Monoclinic TaNiGeSi from first principles

TaNiGeSi was modelled from TiNiGeSi (Pm; itself made from NiSi by substitution) by replacing Ti by Ta.

Structure relaxed by PBEsol in the program GPAW. Relaxed separately: the machine-learned potential PET-OMat-S.

Computing times, on virtual CPUs of a shared server
Method | k-points | One run
PBEsol (GPAW) | 7×14×6 | 3.1 min on 8 CPUs
rSCAN (VASP) | 7×14×6 | not given
PET-OMat-S | n/a | under 1 s on 1 CPU
One run is the wall time to compute the 8-atom cell from scratch, at fixed geometry with those k-points, plus any analysis of its bands, orbitals and charges, which differs between methods.

The density of states is a broadened average over interpolated bands, and can be 20% or more from the value at the Fermi level itself. The properties listed below are for a state with no moment on Ni.

Property | PBEsol | PET-OMat-S
Formation energy (eV/atom) | −0.321 | −0.246
Volume per atom (Å³) | 14.34 | 14.80
Density of states at E_F (states/eV per atom) | 0.42 | n/a

It has no band gap in PBEsol, and the states at the Fermi level are mainly Ta d and Ni d.

At 0 K, PET-OMat-S finds a vibration that is very soft or unstable.

The crystal is monoclinic (Pm). Its primitive cell in JSON:
{"lattice_angstrom": [[6.0214, 0.0, -0.0027], [0.0, -2.9297, 0.0], [0.1698, 0.0, -6.5049]], "species": ["Si", "Si", "Ta", "Ta", "Ni", "Ni", "Ge", "Ge"], "fractional": [[0.3202, 0.5, 0.9262], [0.6726, 0.0, 0.9956], [0.52, 0.5, 0.3028], [0.9801, 0.5, 0.1874], [0.4908, 0.0, 0.6846], [0.022, 0.0, 0.8311], [0.8127, 0.5, 0.6018], [0.1816, 0.0, 0.4705]]}